Tetragonal TaHfWC3 from first principles

TaHfWC3 was built from TaNbWC3 (I4mm; itself made from TaC by substitution) by replacing Nb by Hf.

The geometry is from PBE (VASP, 520 eV cutoff) under symmetry constraints. Values from the machine-learned potential PET-OMat-S follow a separate relaxation.

Computing times, on virtual CPUs of a shared server
Method | k-points | One run
PBE (VASP) | 12×12×12 | 1.8 min on 1 CPU
r2SCAN (VASP) | 12×12×12 | 3 min on 2 CPUs
PET-OMat-S | n/a | under 1 s on 1 CPU
One run is the wall time to compute the 6-atom cell from scratch, at fixed geometry with those k-points, plus any analysis of its bands, orbitals and charges, which differs between methods.

A machine-learned potential finds that this structure, once disturbed, distorts and gains at least 8 meV per atom. The formation energy's elemental references include diamond-cubic C. The plasma energy is the unscreened one, from the bands' slopes on the Fermi surface, which was sampled on a fine grid of its own, and not on the k-mesh. It is not the plasmon's energy, which is shifted by transitions between bands. Among metals that have been measured, Drude fits to optical data mostly come within 10% of such values for simple and noble metals. They are up to about 40% lower for transition metals and their compounds, and lower still for strongly correlated ones. The mean over directions is a root mean square, and can be far from the value in any one direction: here the values in the basal plane and along c differ by a factor of up to 1.6. Spin-orbit coupling can matter with Hf, Ta and W: in tests on metals with 5d elements, it lowered the plasma energy by 5% typically and 17% at most. The product ρλ of resistivity and mean free path follows from the Fermi surface alone, which was sampled on a fine grid of its own, and not on the k-mesh. It assumes one mean free path λ for all electrons, and gives neither ρ nor λ by itself. The smaller it is, the less resistivity a thin film's or wire's surfaces add. As a guide to real films it is rough: among metals that have been measured, fits to resistivity against thickness match it for some, and are larger for most, at times tenfold. The mean over directions is a harmonic one, and can be far from the value in any one direction: here the values in the basal plane and along c differ by a factor of up to 2.2. Spin-orbit coupling can matter with Hf, Ta and W: in tests on W and Pt, it raised ρλ by 10 to 25%.

Method | Formation energy (eV/atom) | Volume per atom (Å³) | Drude plasma energy (mean over directions), in eV | Resistivity times mean free path, ρλ (mean over directions), in 10⁻¹⁶ Ω m²
PBE | −0.486 | 11.33 | 5.91 | 9.86
PET-OMat-S | −0.473 | 11.35 | n/a | n/a

It has no band gap in PBE.

At 0 K, PET-OMat-S finds it unstable, with imaginary vibration in a supercell of 24 atoms (down to 117i cm⁻¹).

The crystal is tetragonal (I4mm). Its primitive cell in extended XYZ format, in Å:
6
Lattice="0 -3.1761 0 -3.1761 0 0 1.588 -1.588 -6.7377" pbc="T T T"
C 0 -3.176 -2.258
C -1.588 -1.588 -4.529
C 0 -3.176 -6.701
Hf -1.588 -1.588 -2.216
Ta 0 -3.176 -4.48
W 0 -3.176 -0.029